Computed properties of Ca2Cu2AsSb (P-6m2)

The starting structure is a calculated one from the Open Quantum Materials Database.

Our DFT code relaxed the cell in r2SCAN, with our DFT code's soft PAW datasets, plane waves to 500 eV, Gaussian smearing of 0.1 eV. A copy was also relaxed with PBEsol (our DFT code) and the machine-learned potential MACE-MPA-0.

Computing times, on virtual CPUs of a shared Intel Xeon server
Method | k-points | One run
r2SCAN (our DFT code) | 10×10×5 | 2.4 min on 1 CPU
r2SCAN (VASP) | 10×10×5 | not given
PBEsol (our DFT code) | 10×10×5 | 2.1 min on 1 CPU
r2SCAN+rVV10 (our DFT code) | 10×10×5 | 1.7 min on 1 CPU
HSE06 (our DFT code) | 10×10×5 | 2.8 min on 8 CPUs
MACE-MPA-0 | n/a | under 1 s on 1 CPU
One run is the wall time to compute the 6-atom cell from scratch, at fixed geometry with those k-points, plus any analysis of its bands, orbitals and charges, which differs between methods.

The density of states is a broadened average over interpolated bands, and can be 20% or more from the value at the Fermi level itself.

Property | Method and value
Formation energy (eV/atom) | r2SCAN gives −0.844, PBEsol gives −0.729, MACE-MPA-0 gives −0.725
Volume per atom (Å³) | r2SCAN gives 21.65, PBEsol gives 20.98, MACE-MPA-0 gives 22.05
Bulk modulus (GPa) | PBEsol gives 63, MACE-MPA-0 gives 56
Density of states at E_F (states/eV per atom) | r2SCAN gives 0.13, PBEsol gives 0.20
Shear modulus (GPa) | PBEsol gives 40, MACE-MPA-0 gives 34
Debye temperature from elasticity (K) | PBEsol gives 328, MACE-MPA-0 gives 307
Highest phonon at Γ (cm⁻¹) | PBEsol gives 243, MACE-MPA-0 gives 219

It has no band gap in r2SCAN, and the states at the Fermi level are mainly Ca d and Cu p.

At 0 K, PBEsol finds no imaginary vibration at the zone centre.

The crystal is hexagonal (P-6m2). Its primitive cell in fractional coordinates:
a, b, c = 4.305, 4.305, 8.093 Å; α, β, γ = 90°, 90°, 120°
Ca 0 0 0.24
Ca 0 0 0.76
Cu 0.3333 0.6667 0
Cu 0.6667 0.3333 0.5
As 0.6667 0.3333 0
Sb 0.3333 0.6667 0.5